Relaxed structures: B2O3

In B2O3, every B atom was replaced by Al, Ga or In. Each began in the structure of B2O3, and the atoms and the lattice relaxed within its symmetry.

B2O3 (P3121), relaxed in vdW-DF-C09 (SIESTA):
{"group": "P3_121", "cell": {"a": 4.31, "c": 7.974}, "sites": [["B", "6c", 0.1454, 0.3945, 0.8944], ["O", "3a", 0, 0.8639, "2/3"], ["O", "6c", 0.1774, 0.5676, 0.4575]]}

Al2O3 (P3121), relaxed in vdW-DF-C09 (SIESTA):
{"group": "P3_121", "cell": {"a": 4.983, "c": 8.27}, "sites": [["Al", "6c", 0.1411, 0.4602, 0.9361], ["O", "3a", 0, 0.8754, "2/3"], ["O", "6c", 0.2505, 0.6306, 0.4209]]}

Ga2O3 (P3121), relaxed in vdW-DF-C09 (SIESTA):
{"group": "P3_121", "cell": {"a": 5.119, "c": 8.587}, "sites": [["Ga", "6c", 0.126, 0.4407, 0.9357], ["O", "3a", 0, 0.9111, "2/3"], ["O", "6c", 0.2647, 0.6411, 0.4221]]}

In2O3 (P3121), relaxed in PBEsol (VASP):
{"group": "P3_121", "cell": {"a": 5.364, "c": 7.372}, "sites": [["In", "6c", 0.0329, 0.346, 0.404], ["O", "3a", 0, 0.121, "2/3"], ["O", "6c", 0.2715, 0.7199, 0.8202]]}

In2O3 (P3121), relaxed in vdW-DF-C09 (SIESTA):
{"group": "P3_121", "cell": {"a": 5.407, "c": 7.415}, "sites": [["In", "6c", 0.0333, 0.3462, 0.4046], ["O", "3a", 0, 0.122, "2/3"], ["O", "6c", 0.2715, 0.7211, 0.8196]]}
